Relaxed structures: Ba2Ga3Sn5

In Ba2Ga3Sn5, one Sn atom in 15 (site 1 of 4) was replaced by Al, Sb or Pb. All runs used one cell of 30 atoms, in which the atoms and the lattice relaxed.

Ba2Ga3Sn5 (C222), relaxed in PBEsol:
{"group": "C222", "cell": {"a": 7.31, "b": 7.347, "c": 10.405}, "sites": [["Ba", "4k", 0.25, 0.25, 0.2384], ["Ga", "2a", 0, 0, 0], ["Ga", "4k", 0.25, 0.25, 0.9001], ["Sn", "2b", 0, 0.5, 0], ["Sn", "2c", 0, 0.5, 0.5], ["Sn", "2d", 0, 0, 0.5], ["Sn", "4k", 0.25, 0.25, 0.6396]]}

Ba2Ga3Sn5 (C222), relaxed in r2SCAN:
{"group": "C222", "cell": {"a": 7.371, "b": 7.449, "c": 10.514}, "sites": [["Ba", "4k", 0.25, 0.25, 0.2373], ["Ga", "2a", 0, 0, 0], ["Ga", "4k", 0.25, 0.25, 0.8973], ["Sn", "2b", 0, 0.5, 0], ["Sn", "2c", 0, 0.5, 0.5], ["Sn", "2d", 0, 0, 0.5], ["Sn", "4k", 0.25, 0.25, 0.6366]]}

Ba2Ga3Sn5 (C222), relaxed in HSE06:
{"group": "C222", "cell": {"a": 7.352, "b": 7.46, "c": 10.539}, "sites": [["Ba", "4k", 0.25, 0.25, 0.2378], ["Ga", "2a", 0, 0, 0], ["Ga", "4k", 0.25, 0.25, 0.8963], ["Sn", "2b", 0, 0.5, 0], ["Sn", "2c", 0, 0.5, 0.5], ["Sn", "2d", 0, 0, 0.5], ["Sn", "4k", 0.25, 0.25, 0.6358]]}

Ba2Ga3Sn5 (C222), relaxed in HSEsol:
{"group": "C222", "cell": {"a": 7.279, "b": 7.354, "c": 10.386}, "sites": [["Ba", "4k", 0.25, 0.25, 0.2378], ["Ga", "2a", 0, 0, 0], ["Ga", "4k", 0.25, 0.25, 0.8967], ["Sn", "2b", 0, 0.5, 0], ["Sn", "2c", 0, 0.5, 0.5], ["Sn", "2d", 0, 0, 0.5], ["Sn", "4k", 0.25, 0.25, 0.6363]]}

Al substituting for Sn (site 1 of 4) in Ba2Ga3Sn5 (C222), 1 in 15, relaxed in PBEsol:
{"group": "C222", "cell": {"a": 7.374, "b": 21.376, "c": 10.525}, "sites": [["Al", "2b", 0, 0.5, 0], ["Ba", "4k", 0.25, 0.25, 0.7642], ["Ba", "8l", 0.2443, 0.4178, 0.2391], ["Ga", "2a", 0, 0, 0], ["Ga", "4g", 0, 0.3336, 0], ["Ga", "4k", 0.25, 0.25, 0.0969], ["Ga", "8l", 0.234, 0.4218, 0.9002], ["Sn", "2c", 0, 0.5, 0.5], ["Sn", "2d", 0, 0, 0.5], ["Sn", "4g", 0, 0.16, 0], ["Sn", "4h", 0, 0.1671, 0.5], ["Sn", "4h", 0, 0.333, 0.5], ["Sn", "4k", 0.25, 0.25, 0.3564], ["Sn", "8l", 0.2493, 0.0837, 0.6417]]}

Al substituting for Sn (site 1 of 4) in Ba2Ga3Sn5 (C222), 1 in 15, relaxed in r2SCAN:
{"group": "C222", "cell": {"a": 7.451, "b": 21.692, "c": 10.597}, "sites": [["Al", "2a", 0, 0, 0], ["Ba", "4k", 0.25, 0.25, 0.2345], ["Ba", "8l", 0.2446, 0.0824, 0.7617], ["Ga", "2b", 0, 0.5, 0], ["Ga", "4g", 0, 0.1667, 0], ["Ga", "4k", 0.25, 0.25, 0.9], ["Ga", "8l", 0.2334, 0.0782, 0.1021], ["Sn", "2c", 0, 0.5, 0.5], ["Sn", "2d", 0, 0, 0.5], ["Sn", "4g", 0, 0.3405, 0], ["Sn", "4h", 0, 0.1667, 0.5], ["Sn", "4h", 0, 0.333, 0.5], ["Sn", "4k", 0.25, 0.25, 0.6394], ["Sn", "8l", 0.2492, 0.4165, 0.3615]]}

Al substituting for Sn (site 1 of 4) in Ba2Ga3Sn5 (C222), 1 in 15, relaxed in HSE06:
{"group": "C222", "cell": {"a": 7.465, "b": 21.639, "c": 10.622}, "sites": [["Al", "2b", 0, 0.5, 0], ["Ba", "4k", 0.25, 0.25, 0.7647], ["Ba", "8l", 0.2431, 0.4176, 0.2388], ["Ga", "2a", 0, 0, 0], ["Ga", "4g", 0, 0.3329, 0], ["Ga", "4k", 0.25, 0.25, 0.1009], ["Ga", "8l", 0.2335, 0.4217, 0.8967], ["Sn", "2c", 0, 0.5, 0.5], ["Sn", "2d", 0, 0, 0.5], ["Sn", "4g", 0, 0.1591, 0], ["Sn", "4h", 0, 0.167, 0.5], ["Sn", "4h", 0, 0.3333, 0.5], ["Sn", "4k", 0.25, 0.25, 0.3615], ["Sn", "8l", 0.2488, 0.0835, 0.6375]]}

Al substituting for Sn (site 1 of 4) in Ba2Ga3Sn5 (C222), 1 in 15, relaxed in HSEsol:
{"group": "C222", "cell": {"a": 7.378, "b": 21.386, "c": 10.456}, "sites": [["Al", "2b", 0, 0.5, 0], ["Ba", "4k", 0.25, 0.25, 0.7643], ["Ba", "8l", 0.2432, 0.4178, 0.2389], ["Ga", "2a", 0, 0, 0], ["Ga", "4g", 0, 0.333, 0], ["Ga", "4k", 0.25, 0.25, 0.1004], ["Ga", "8l", 0.2343, 0.4213, 0.8967], ["Sn", "2c", 0, 0.5, 0.5], ["Sn", "2d", 0, 0, 0.5], ["Sn", "4g", 0, 0.1597, 0], ["Sn", "4h", 0, 0.1671, 0.5], ["Sn", "4h", 0, 0.3332, 0.5], ["Sn", "4k", 0.25, 0.25, 0.3609], ["Sn", "8l", 0.2487, 0.0836, 0.6376]]}

Sb substituting for Sn (site 1 of 4) in Ba2Ga3Sn5 (C222), 1 in 15, relaxed in PBEsol:
{"group": "C222", "cell": {"a": 7.379, "b": 21.958, "c": 10.364}, "sites": [["Ba", "4k", 0.25, 0.25, 0.2403], ["Ba", "8l", 0.2495, 0.4163, 0.7626], ["Ga", "2b", 0, 0.5, 0], ["Ga", "4g", 0, 0.1663, 0], ["Ga", "4k", 0.25, 0.25, 0.8981], ["Ga", "8l", 0.2435, 0.4157, 0.0968], ["Sb", "2a", 0, 0, 0], ["Sn", "2c", 0, 0.5, 0.5], ["Sn", "2d", 0, 0, 0.5], ["Sn", "4g", 0, 0.3304, 0], ["Sn", "4h", 0, 0.1659, 0.5], ["Sn", "4h", 0, 0.3342, 0.5], ["Sn", "4k", 0.25, 0.25, 0.6369], ["Sn", "8l", 0.2495, 0.083, 0.3594]]}

Sb substituting for Sn (site 1 of 4) in Ba2Ga3Sn5 (C222), 1 in 15, relaxed in r2SCAN:
{"group": "C222", "cell": {"a": 7.456, "b": 22.231, "c": 10.462}, "sites": [["Ba", "4k", 0.25, 0.25, 0.7604], ["Ba", "8l", 0.2499, 0.416, 0.2362], ["Ga", "2a", 0, 0, 0], ["Ga", "4g", 0, 0.3337, 0], ["Ga", "4k", 0.25, 0.25, 0.1049], ["Ga", "8l", 0.2436, 0.0847, 0.9002], ["Sb", "2b", 0, 0.5, 0], ["Sn", "2c", 0, 0.5, 0.5], ["Sn", "2d", 0, 0, 0.5], ["Sn", "4g", 0, 0.1699, 0], ["Sn", "4h", 0, 0.1658, 0.5], ["Sn", "4h", 0, 0.334, 0.5], ["Sn", "4k", 0.25, 0.25, 0.3662], ["Sn", "8l", 0.2498, 0.4171, 0.6374]]}

Sb substituting for Sn (site 1 of 4) in Ba2Ga3Sn5 (C222), 1 in 15, relaxed in HSE06:
{"group": "C222", "cell": {"a": 7.444, "b": 22.232, "c": 10.493}, "sites": [["Ba", "4k", 0.25, 0.25, 0.7598], ["Ba", "8l", 0.2495, 0.0837, 0.2364], ["Ga", "2a", 0, 0, 0], ["Ga", "4g", 0, 0.3341, 0], ["Ga", "4k", 0.25, 0.25, 0.1061], ["Ga", "8l", 0.2419, 0.0842, 0.899], ["Sb", "2b", 0, 0.5, 0], ["Sn", "2c", 0, 0.5, 0.5], ["Sn", "2d", 0, 0, 0.5], ["Sn", "4g", 0, 0.1702, 0], ["Sn", "4h", 0, 0.1657, 0.5], ["Sn", "4h", 0, 0.3339, 0.5], ["Sn", "4k", 0.25, 0.25, 0.367], ["Sn", "8l", 0.2493, 0.417, 0.6363]]}

Sb substituting for Sn (site 1 of 4) in Ba2Ga3Sn5 (C222), 1 in 15, relaxed in HSEsol:
{"group": "C222", "cell": {"a": 7.36, "b": 21.966, "c": 10.335}, "sites": [["Ba", "4k", 0.25, 0.25, 0.7597], ["Ba", "8l", 0.2495, 0.084, 0.2369], ["Ga", "2a", 0, 0, 0], ["Ga", "4g", 0, 0.3338, 0], ["Ga", "4k", 0.25, 0.25, 0.1056], ["Ga", "8l", 0.2437, 0.0846, 0.8997], ["Sb", "2b", 0, 0.5, 0], ["Sn", "2c", 0, 0.5, 0.5], ["Sn", "2d", 0, 0, 0.5], ["Sn", "4g", 0, 0.1699, 0], ["Sn", "4h", 0, 0.1657, 0.5], ["Sn", "4h", 0, 0.334, 0.5], ["Sn", "4k", 0.25, 0.25, 0.3666], ["Sn", "8l", 0.2494, 0.4171, 0.6372]]}

Pb substituting for Sn (site 1 of 4) in Ba2Ga3Sn5 (C222), 1 in 15, relaxed in PBEsol:
{"group": "C222", "cell": {"a": 7.317, "b": 22.136, "c": 10.411}, "sites": [["Ba", "4k", 0.25, 0.25, 0.7614], ["Ba", "8l", 0.2488, 0.0844, 0.2395], ["Ga", "2a", 0, 0, 0], ["Ga", "4g", 0, 0.3341, 0], ["Ga", "4k", 0.25, 0.25, 0.1006], ["Ga", "8l", 0.242, 0.0849, 0.8981], ["Pb", "2b", 0, 0.5, 0], ["Sn", "2c", 0, 0.5, 0.5], ["Sn", "2d", 0, 0, 0.5], ["Sn", "4g", 0, 0.1684, 0], ["Sn", "4h", 0, 0.167, 0.5], ["Sn", "4h", 0, 0.3329, 0.5], ["Sn", "4k", 0.25, 0.25, 0.3608], ["Sn", "8l", 0.2498, 0.0835, 0.6381]]}

Pb substituting for Sn (site 1 of 4) in Ba2Ga3Sn5 (C222), 1 in 15, relaxed in r2SCAN:
{"group": "C222", "cell": {"a": 7.373, "b": 22.463, "c": 10.517}, "sites": [["Ba", "4k", 0.25, 0.25, 0.2375], ["Ba", "8l", 0.2495, 0.4157, 0.7615], ["Ga", "2b", 0, 0.5, 0], ["Ga", "4g", 0, 0.1658, 0], ["Ga", "4k", 0.25, 0.25, 0.8965], ["Ga", "8l", 0.2416, 0.4151, 0.1047], ["Pb", "2a", 0, 0, 0], ["Sn", "2c", 0, 0.5, 0.5], ["Sn", "2d", 0, 0, 0.5], ["Sn", "4g", 0, 0.3318, 0], ["Sn", "4h", 0, 0.1669, 0.5], ["Sn", "4h", 0, 0.333, 0.5], ["Sn", "4k", 0.25, 0.25, 0.6361], ["Sn", "8l", 0.2494, 0.4164, 0.3648]]}

Pb substituting for Sn (site 1 of 4) in Ba2Ga3Sn5 (C222), 1 in 15, relaxed in HSE06:
{"group": "C222", "cell": {"a": 7.358, "b": 22.478, "c": 10.544}, "sites": [["Ba", "4k", 0.25, 0.25, 0.7619], ["Ba", "8l", 0.249, 0.0844, 0.2393], ["Ga", "2a", 0, 0, 0], ["Ga", "4g", 0, 0.3345, 0], ["Ga", "4k", 0.25, 0.25, 0.1046], ["Ga", "8l", 0.2411, 0.0847, 0.8944], ["Pb", "2b", 0, 0.5, 0], ["Sn", "2c", 0, 0.5, 0.5], ["Sn", "2d", 0, 0, 0.5], ["Sn", "4g", 0, 0.1684, 0], ["Sn", "4h", 0, 0.167, 0.5], ["Sn", "4h", 0, 0.3331, 0.5], ["Sn", "4k", 0.25, 0.25, 0.3648], ["Sn", "8l", 0.2494, 0.0835, 0.6343]]}

Pb substituting for Sn (site 1 of 4) in Ba2Ga3Sn5 (C222), 1 in 15, relaxed in HSEsol:
{"group": "C222", "cell": {"a": 7.288, "b": 22.152, "c": 10.391}, "sites": [["Ba", "4k", 0.25, 0.25, 0.7622], ["Ba", "8l", 0.2491, 0.0844, 0.2389], ["Ga", "2a", 0, 0, 0], ["Ga", "4g", 0, 0.3343, 0], ["Ga", "4k", 0.25, 0.25, 0.1042], ["Ga", "8l", 0.242, 0.0848, 0.8949], ["Pb", "2b", 0, 0.5, 0], ["Sn", "2c", 0, 0.5, 0.5], ["Sn", "2d", 0, 0, 0.5], ["Sn", "4g", 0, 0.1683, 0], ["Sn", "4h", 0, 0.167, 0.5], ["Sn", "4h", 0, 0.3331, 0.5], ["Sn", "4k", 0.25, 0.25, 0.3642], ["Sn", "8l", 0.2495, 0.0835, 0.635]]}
